Relaxed structures: Fe3PtPdNi3

In Fe3PtPdNi3, one Pd atom in 4 was replaced by Co, Cu or Ag. All runs used one cell of 32 atoms, in which the atoms and the lattice relaxed.

Co substituting for Pd in Fe3PtPdNi3 (P4mm), 1 in 4, spin-polarized, relaxed in r2SCAN:
{"group": "I4mm", "cell": {"a": 7.26, "c": 14.851}, "sites": [["Co", "2a", 0, 0, 0.2457], ["Fe", "8c", 0.2424, 0.2424, 0.2419], ["Fe", "8d", 0, 0.2455, 0.3766], ["Fe", "8d", 0, 0.2511, 0.8776], ["Ni", "8c", 0.2499, 0.2499, 0.5021], ["Ni", "8d", 0, 0.2465, 0.1259], ["Ni", "8d", 0, 0.2506, 0.6256], ["Pd", "2a", 0, 0, 0.748], ["Pd", "4b", 0, 0.5, 0.2475], ["Pt", "2a", 0, 0, 0.0022], ["Pt", "2a", 0, 0, 0.5048], ["Pt", "4b", 0, 0.5, 0.0029]]}

Co substituting for Pd in Fe3PtPdNi3 (P4mm), 1 in 4, spin-polarized, relaxed in PBEsol:
{"group": "I4mm", "cell": {"a": 7.189, "c": 14.68}, "sites": [["Co", "2a", 0, 0, 0.2468], ["Fe", "8c", 0.2435, 0.2435, 0.2442], ["Fe", "8d", 0, 0.245, 0.3755], ["Fe", "8d", 0, 0.2516, 0.8772], ["Ni", "8c", 0.25, 0.25, 0.4999], ["Ni", "8d", 0, 0.2459, 0.1272], ["Ni", "8d", 0, 0.2506, 0.6261], ["Pd", "2a", 0, 0, 0.7488], ["Pd", "4b", 0, 0.5, 0.2479], ["Pt", "2a", 0, 0, 0.0009], ["Pt", "2a", 0, 0, 0.5032], ["Pt", "4b", 0, 0.5, 0.0019]]}

Cu substituting for Pd in Fe3PtPdNi3 (P4mm), 1 in 4, spin-polarized, relaxed in r2SCAN:
{"group": "I4mm", "cell": {"a": 7.287, "c": 14.786}, "sites": [["Cu", "2a", 0, 0, 0.2471], ["Fe", "8c", 0.2471, 0.2471, 0.2418], ["Fe", "8d", 0, 0.2475, 0.3761], ["Fe", "8d", 0, 0.2499, 0.878], ["Ni", "8c", 0.2497, 0.2497, 0.5013], ["Ni", "8d", 0, 0.247, 0.1265], ["Ni", "8d", 0, 0.2498, 0.6254], ["Pd", "2a", 0, 0, 0.7476], ["Pd", "4b", 0, 0.5, 0.2475], ["Pt", "2a", 0, 0, 0.004], ["Pt", "2a", 0, 0, 0.5031], ["Pt", "4b", 0, 0.5, 0.0033]]}

Cu substituting for Pd in Fe3PtPdNi3 (P4mm), 1 in 4, spin-polarized, relaxed in PBEsol:
{"group": "I4mm", "cell": {"a": 7.206, "c": 14.635}, "sites": [["Cu", "2a", 0, 0, 0.2484], ["Fe", "8c", 0.247, 0.247, 0.2446], ["Fe", "8d", 0, 0.2473, 0.3753], ["Fe", "8d", 0, 0.25, 0.8772], ["Ni", "8c", 0.2497, 0.2497, 0.4998], ["Ni", "8d", 0, 0.247, 0.1271], ["Ni", "8d", 0, 0.2502, 0.626], ["Pd", "2a", 0, 0, 0.748], ["Pd", "4b", 0, 0.5, 0.2479], ["Pt", "2a", 0, 0, 0.0023], ["Pt", "2a", 0, 0, 0.5019], ["Pt", "4b", 0, 0.5, 0.0016]]}

Ag substituting for Pd in Fe3PtPdNi3 (P4mm), 1 in 4, spin-polarized, relaxed in r2SCAN:
{"group": "I4mm", "cell": {"a": 7.321, "c": 14.868}, "sites": [["Ag", "2a", 0, 0, 0.2478], ["Fe", "8c", 0.2472, 0.2472, 0.741], ["Fe", "8d", 0, 0.2484, 0.8785], ["Fe", "8d", 0, 0.2521, 0.3784], ["Ni", "8c", 0.2499, 0.2499, 0.0013], ["Ni", "8d", 0, 0.2495, 0.6248], ["Ni", "8d", 0, 0.2522, 0.1246], ["Pd", "2a", 0, 0, 0.7472], ["Pd", "4b", 0, 0.5, 0.2479], ["Pt", "2a", 0, 0, 0.005], ["Pt", "2a", 0, 0, 0.5026], ["Pt", "4b", 0, 0.5, 0.0033]]}

Ag substituting for Pd in Fe3PtPdNi3 (P4mm), 1 in 4, spin-polarized, relaxed in PBEsol:
{"group": "I4mm", "cell": {"a": 7.241, "c": 14.698}, "sites": [["Ag", "2a", 0, 0, 0.2484], ["Fe", "8c", 0.2475, 0.2475, 0.7442], ["Fe", "8d", 0, 0.2484, 0.8776], ["Fe", "8d", 0, 0.252, 0.3776], ["Ni", "8c", 0.25, 0.25, 0], ["Ni", "8d", 0, 0.2499, 0.6255], ["Ni", "8d", 0, 0.2522, 0.1251], ["Pd", "2a", 0, 0, 0.7476], ["Pd", "4b", 0, 0.5, 0.2483], ["Pt", "2a", 0, 0, 0.0032], ["Pt", "2a", 0, 0, 0.5012], ["Pt", "4b", 0, 0.5, 0.0015]]}
